Relaxed structures from a DFT study of interstitial N in ZrO2 (P21/c)

They can include metastable forms and reference structures, such as a clean host or a free molecule. Learned potentials proposed many of the starting structures, and made any amorphous part.

A periodic cell (NO48Zr24, charge -2, net moment 1 μB), relaxed in DD-RSH-CAM:
73
Lattice="6.0144 -5.2253 -5.2696 6.0144 5.2253 -5.2696 3.4302 0 10.5104" pbc="T T T"
O 8.581 1.027 -7.21
Zr 10.19 -0.19 -6.707
Zr 7.364 -2.893 -6.406
Zr 7.366 2.427 -6.358
O 9.195 -2.001 -6.287
O 11.057 1.353 -5.439
O 11.522 -1.303 -5.171
O 6.259 -1.321 -5.132
O 6.218 3.971 -5.136
N 9.053 -0.298 -4.905
O 8.122 -3.552 -4.557
O 8.051 1.921 -4.421
Zr 9.736 -2.265 -4.226
Zr 9.84 2.876 -4.175
Zr 4.71 2.831 -4.112
Zr 7.215 0.099 -3.804
Zr 12.066 0.23 -3.802
O 8.341 -1.459 -2.898
O 5.419 -3.856 -2.797
O 5.38 1.356 -2.756
O 10.54 1.37 -2.813
O 5.751 -1.335 -2.482
O 10.931 -1.273 -2.515
O 5.841 3.894 -2.52
O 7.737 -4.275 -1.865
O 2.512 0.818 -1.877
O 7.787 0.9 -1.94
O 12.87 0.938 -1.912
Zr 14.532 -0.234 -1.552
Zr 9.393 -0.289 -1.466
Zr 4.282 -0.192 -1.537
Zr 6.491 2.389 -1.156
Zr 6.585 -2.771 -1.138
O 3.069 -1.681 -0.781
O 8.233 3.514 -0.816
O 8.112 -1.538 -0.5
O 10.135 1.268 -0.16
O 4.982 1.27 -0.142
O 10.533 -1.291 0.142
O 5.379 -1.226 0.152
O 7.329 1.648 0.711
O 12.457 1.692 0.709
O 7.335 -3.559 0.761
Zr 8.965 2.832 1.073
Zr 8.955 -2.364 1.17
Zr 0.905 0.23 1.53
Zr 6.069 0.265 1.523
Zr 11.257 0.252 1.499
O 12.93 -0.887 1.831
O 7.753 4.285 1.845
O 2.659 -0.836 1.852
O 7.73 -0.939 1.964
O 9.663 1.336 2.448
O 9.672 -3.898 2.489
O 4.555 1.38 2.504
O 4.954 -1.317 2.775
O 10.109 -1.334 2.77
O 10.077 3.88 2.752
O 6.88 0.969 3.396
Zr 3.398 -0.199 3.726
Zr 8.555 -0.207 3.753
Zr 5.656 -2.833 4.128
Zr 5.642 2.398 4.148
O 7.33 -1.669 4.504
O 7.321 3.545 4.493
O 9.212 -3.974 5.091
O 4.098 1.28 5.12
O 9.274 1.264 5.084
O 4.517 -1.275 5.395
O 6.424 1.699 6.03
Zr 8.127 -2.377 6.365
Zr 5.226 0.209 6.766
O 6.892 -0.929 7.09

A periodic cell (NO48Zr24, charge -3), relaxed in DD-RSH-CAM:
73
Lattice="6.0144 -5.2253 -5.2696 6.0144 5.2253 -5.2696 3.4302 0 10.5104" pbc="T T T"
O 8.628 0.883 -7.219
Zr 10.318 -0.293 -6.798
Zr 7.398 -2.868 -6.365
Zr 7.413 2.329 -6.444
O 9.056 -1.71 -6.017
O 10.955 1.182 -5.408
O 6.226 -1.314 -5.137
O 11.385 -1.304 -5.139
O 6.258 3.911 -5.128
O 8.231 1.554 -4.759
O 8.127 -3.544 -4.448
Zr 9.823 2.743 -4.167
Zr 9.863 -2.412 -4.117
Zr 6.957 0.26 -3.819
Zr 12.062 0.159 -3.731
O 8.596 -0.902 -3.409
O 5.395 -3.956 -2.8
O 5.399 1.238 -2.776
O 10.61 1.332 -2.791
O 5.818 -1.405 -2.505
O 10.973 -1.371 -2.524
O 5.809 3.793 -2.508
O 7.962 1.382 -2.376
O 2.604 0.892 -1.85
O 7.673 -4.498 -1.832
O 12.869 0.853 -1.819
Zr 4.315 -0.268 -1.501
Zr 9.076 -0.182 -1.455
Zr 14.57 -0.233 -1.543
Zr 6.584 -2.874 -1.091
Zr 11.637 2.327 -1.121
Zr 6.634 2.215 -1.023
N 8.361 -1.98 -0.878
O 3.033 -1.706 -0.804
O 8.261 3.463 -0.723
O 7.209 0.304 -0.458
O 4.862 1.265 -0.108
O 10.07 1.252 -0.118
O 5.313 -1.374 0.152
O 10.629 -1.33 0.17
O 12.441 1.648 0.746
O 7.237 -3.545 0.828
Zr 8.984 -2.458 1.017
O 7.117 2.051 1.118
Zr 8.975 2.852 1.153
Zr 6.202 0.205 1.407
Zr 0.942 0.152 1.547
Zr 11.234 0.158 1.488
O 2.631 -0.989 1.846
O 12.949 -0.979 1.817
O 7.875 4.444 1.833
O 7.832 -0.957 1.864
O 9.73 -3.927 2.497
O 4.51 1.297 2.508
O 9.68 1.302 2.481
O 10.125 3.856 2.743
O 4.953 -1.393 2.778
O 10.146 -1.364 2.79
O 6.841 0.817 3.425
Zr 3.44 -0.281 3.726
Zr 8.534 -0.289 3.727
Zr 5.629 2.372 4.104
O 7.385 3.454 4.43
O 7.35 -1.772 4.477
O 9.261 -3.988 5.103
O 4.152 1.178 5.136
O 9.258 1.245 5.091
O 4.57 -1.312 5.404
O 6.454 1.658 6.018
Zr 8.135 2.79 6.35
Zr 8.129 -2.442 6.362
Zr 5.255 0.195 6.783
O 6.93 -0.967 7.11

A periodic cell (NO48Zr24, charge -2, net moment 1 μB), relaxed in DD-RSH-CAM:
73
Lattice="6.0144 -5.2253 -5.2696 6.0144 5.2253 -5.2696 3.4302 0 10.5104" pbc="T T T"
O 8.619 0.87 -7.216
Zr 10.3 -0.312 -6.792
Zr 7.409 2.327 -6.45
Zr 7.397 -2.873 -6.35
O 9.054 -1.722 -6.012
O 10.949 1.179 -5.406
O 6.234 -1.305 -5.126
O 11.385 -1.307 -5.119
O 6.253 3.914 -5.118
O 8.222 1.542 -4.762
O 8.137 -3.551 -4.457
Zr 9.874 -2.414 -4.121
Zr 9.782 2.745 -4.141
Zr 6.964 0.248 -3.825
Zr 12.08 0.164 -3.727
O 8.605 -0.892 -3.413
O 5.384 -3.966 -2.775
O 5.431 1.227 -2.771
O 10.608 1.319 -2.783
O 5.788 -1.436 -2.496
O 10.948 -1.369 -2.496
O 5.813 3.785 -2.486
O 8.016 1.444 -2.381
O 7.696 -4.407 -1.842
O 2.601 0.893 -1.849
O 12.88 0.867 -1.819
Zr 4.298 -0.273 -1.498
Zr 14.567 -0.243 -1.527
Zr 9.157 -0.098 -1.507
Zr 6.473 -2.916 -1.099
Zr 6.654 2.216 -1.056
N 8.305 -1.914 -0.886
O 3.023 -1.71 -0.791
O 8.249 3.513 -0.72
O 7.281 0.181 -0.521
O 4.905 1.249 -0.127
O 10.085 1.288 -0.13
O 5.295 -1.387 0.161
O 10.587 -1.323 0.181
O 7.246 -3.554 0.816
O 12.442 1.658 0.75
O 7.164 1.986 1.028
Zr 9.008 -2.458 1.102
Zr 8.991 2.864 1.138
Zr 6.202 0.184 1.387
Zr 0.937 0.166 1.547
Zr 11.242 0.164 1.484
O 12.948 -0.988 1.824
O 2.616 -0.972 1.861
O 7.818 -0.982 1.865
O 7.848 4.4 1.864
O 9.717 -3.928 2.5
O 4.524 1.302 2.492
O 9.682 1.299 2.471
O 10.124 3.862 2.745
O 4.943 -1.392 2.782
O 10.126 -1.38 2.788
O 6.849 0.832 3.399
Zr 3.439 -0.26 3.726
Zr 8.535 -0.271 3.73
Zr 5.642 -2.876 4.144
Zr 5.642 2.371 4.108
O 7.356 -1.753 4.486
O 7.376 3.461 4.452
O 9.26 -3.985 5.121
O 4.112 1.236 5.121
O 9.251 1.249 5.089
O 4.57 -1.276 5.402
O 6.45 1.652 6.013
Zr 8.122 -2.436 6.365
Zr 8.141 2.783 6.356
Zr 5.258 0.198 6.786
O 6.921 -0.958 7.112

A periodic cell (NO48Zr24, charge +1), relaxed in DD-RSH-CAM:
73
Lattice="6.0144 -5.2253 -5.2696 6.0144 5.2253 -5.2696 3.4302 0 10.5104" pbc="T T T"
O 8.581 0.893 -7.187
Zr 10.309 -0.171 -6.747
Zr 7.475 -2.81 -6.464
Zr 7.412 2.373 -6.379
O 9.055 -1.581 -5.978
O 10.977 1.268 -5.409
O 6.229 -1.27 -5.145
O 11.41 -1.258 -5.137
O 6.312 3.969 -5.14
O 8.162 -3.494 -4.533
O 8.146 1.675 -4.51
Zr 9.852 -2.383 -4.173
Zr 4.863 2.756 -4.171
Zr 9.832 2.837 -4.161
Zr 6.97 0.163 -3.745
Zr 12.107 0.23 -3.736
O 8.644 -0.94 -3.369
O 5.362 -3.931 -2.791
O 5.449 1.269 -2.777
O 10.539 1.343 -2.777
O 5.809 -1.393 -2.513
O 10.982 -1.337 -2.504
O 5.742 3.87 -2.517
O 7.72 -4.292 -1.892
O 7.727 0.915 -1.856
O 12.859 0.901 -1.859
O 2.475 0.717 -1.769
Zr 4.259 -0.241 -1.534
Zr 9.388 -0.217 -1.533
Zr 14.564 -0.206 -1.522
Zr 6.525 -2.832 -1.115
Zr 6.498 2.376 -1.117
O 3.103 -1.782 -0.811
O 8.192 -1.7 -0.769
O 8.174 3.542 -0.787
O 4.928 1.281 -0.165
O 10.061 1.289 -0.137
O 5.374 -1.26 0.142
O 10.497 -1.246 0.102
O 7.287 -3.529 0.766
O 12.425 1.649 0.753
O 7.239 1.709 0.783
Zr 8.96 -2.384 1.102
Zr 8.916 2.851 1.084
Zr 6.054 0.213 1.538
Zr 0.96 0.265 1.485
Zr 11.086 0.286 1.488
O 12.702 -1.11 1.778
O 2.626 -0.906 1.841
O 7.741 -0.901 1.865
O 7.774 4.327 1.866
N 12.493 -2.427 2.207
O 9.673 -3.876 2.462
O 4.518 1.357 2.485
O 9.63 1.371 2.494
O 10.049 -1.298 2.735
O 10.106 3.886 2.734
O 4.937 -1.336 2.775
O 6.805 0.912 3.502
Zr 3.394 -0.213 3.734
Zr 8.509 -0.243 3.745
Zr 5.627 2.463 4.125
Zr 5.635 -2.847 4.15
O 7.325 -1.733 4.473
O 7.386 3.494 4.502
O 9.256 -3.938 5.095
O 4.162 1.258 5.123
O 9.245 1.273 5.123
O 4.49 -1.297 5.396
Zr 8.127 -2.418 6.323
O 6.287 1.972 6.278
Zr 5.143 0.112 6.834
O 6.934 -0.863 7.039

A periodic cell (NO48Zr24, charge +2, atomic moments summing to 0.8 μB), relaxed in r2SCAN:
73
Lattice="6.0144 -5.2253 -5.2696 6.0144 5.2253 -5.2696 3.4302 0 10.5104" pbc="T T T"
O 8.522 0.956 -7.139
Zr 10.204 -0.198 -6.765
Zr 7.336 -2.829 -6.378
O 9.148 -1.904 -6.189
O 11.004 1.328 -5.407
O 11.399 -1.267 -5.161
O 6.261 3.928 -5.157
O 6.217 -1.273 -5.136
N 8.919 0.183 -4.775
O 8.3 1.381 -4.497
O 8.07 -3.429 -4.395
Zr 9.894 -2.538 -4.236
O 8.653 -0.682 -3.754
Zr 12.082 0.224 -3.774
Zr 6.587 0.191 -3.657
O 5.347 -3.889 -2.756
O 10.478 1.354 -2.771
O 5.212 1.369 -2.72
O 10.842 -1.348 -2.565
O 5.784 -1.344 -2.518
O 5.809 3.889 -2.529
O 7.619 0.873 -1.917
O 12.802 0.869 -1.854
O 7.687 -4.38 -1.841
O 2.431 0.79 -1.771
Zr 14.536 -0.202 -1.56
Zr 4.148 -0.251 -1.497
Zr 9.413 -0.15 -1.502
Zr 6.528 -2.856 -1.142
Zr 6.475 2.426 -1.126
O 8.235 -1.711 -0.931
O 8.215 3.475 -0.844
O 3.019 -1.779 -0.744
O 4.905 1.254 -0.114
O 10.036 1.273 -0.135
O 5.41 -1.247 0.098
O 10.542 -1.249 0.085
O 7.27 -3.477 0.781
O 7.233 1.745 0.77
O 12.362 1.739 0.767
Zr 8.99 -2.401 1.07
Zr 3.954 -2.331 1.11
Zr 8.949 2.846 1.072
Zr 0.887 0.195 1.534
Zr 6.113 0.22 1.518
Zr 11.179 0.227 1.509
O 2.612 -0.966 1.81
O 7.819 -0.869 1.79
O 12.917 -0.824 1.801
O 7.763 4.345 1.797
O 9.622 -3.87 2.481
O 4.5 1.303 2.492
O 9.597 1.356 2.501
O 5 -1.338 2.721
O 10.127 -1.333 2.742
O 10.095 3.88 2.706
O 6.829 0.896 3.434
Zr 3.394 -0.231 3.72
Zr 8.534 -0.224 3.717
Zr 5.633 -2.824 4.142
Zr 5.604 2.406 4.129
Zr 10.713 2.434 4.066
O 7.353 -1.748 4.417
O 7.329 3.513 4.435
O 9.192 -3.976 5.133
O 4.045 1.278 5.113
O 9.241 1.292 5.179
O 4.522 -1.264 5.354
O 6.349 1.758 6.068
Zr 8.071 -2.454 6.339
Zr 8.04 2.896 6.355
Zr 5.186 0.222 6.759
O 6.921 -0.88 7.072

A periodic cell (NO48Zr24, atomic moments summing to 0.8 μB), relaxed in r2SCAN:
73
Lattice="6.0144 -5.2253 -5.2696 6.0144 5.2253 -5.2696 3.4302 0 10.5104" pbc="T T T"
O 8.551 0.942 -7.176
Zr 10.314 -0.137 -6.901
N 9.375 -2.161 -6.747
Zr 7.323 2.381 -6.386
O 8.774 -1.276 -5.863
O 10.943 1.276 -5.41
O 11.331 -1.276 -5.162
O 6.255 3.948 -5.176
O 6.189 -1.273 -5.145
O 8.124 -3.453 -4.517
O 8.093 1.701 -4.474
Zr 9.813 2.817 -4.187
Zr 9.842 -2.398 -4.089
Zr 12.055 0.223 -3.76
Zr 6.885 0.213 -3.73
O 8.594 -0.923 -3.378
O 5.354 -3.86 -2.773
O 10.471 1.336 -2.777
O 5.31 1.348 -2.747
O 5.886 3.917 -2.569
O 5.787 -1.335 -2.513
O 10.963 -1.346 -2.515
O 7.676 -4.312 -1.866
O 2.357 0.668 -1.765
O 7.64 0.897 -1.822
O 12.79 0.851 -1.83
Zr 14.532 -0.236 -1.556
Zr 4.193 -0.226 -1.525
Zr 9.372 -0.211 -1.532
Zr 6.485 -2.806 -1.115
Zr 6.423 2.406 -1.119
O 3.073 -1.796 -0.837
O 8.195 -1.717 -0.799
O 8.164 3.506 -0.832
O 4.869 1.254 -0.102
O 10.026 1.28 -0.137
O 5.375 -1.269 0.112
O 10.531 -1.26 0.094
O 7.229 -3.486 0.806
O 7.189 1.75 0.807
O 12.345 1.79 0.767
Zr 8.959 -2.388 1.093
Zr 8.932 2.826 1.077
Zr 0.918 0.226 1.483
Zr 6.038 0.206 1.522
Zr 11.187 0.249 1.477
O 12.991 -0.737 1.659
O 2.641 -0.858 1.776
O 7.773 -0.866 1.8
O 7.753 4.35 1.792
O 9.585 -3.878 2.496
O 9.595 1.33 2.496
O 4.464 1.356 2.524
O 4.936 -1.342 2.734
O 10.116 -1.341 2.721
O 10.07 3.85 2.699
O 6.772 0.851 3.461
Zr 3.356 -0.224 3.728
Zr 8.522 -0.218 3.723
Zr 10.732 -2.86 4.105
Zr 5.604 -2.828 4.129
Zr 5.612 2.39 4.174
O 7.34 -1.759 4.394
O 7.36 3.444 4.414
O 9.181 -3.977 5.126
O 4.023 1.266 5.138
O 9.178 1.268 5.137
O 4.496 -1.272 5.353
O 6.331 1.78 6.125
Zr 8.077 -2.383 6.332
Zr 8.09 2.851 6.359
Zr 5.159 0.196 6.777
O 6.919 -0.844 7.025
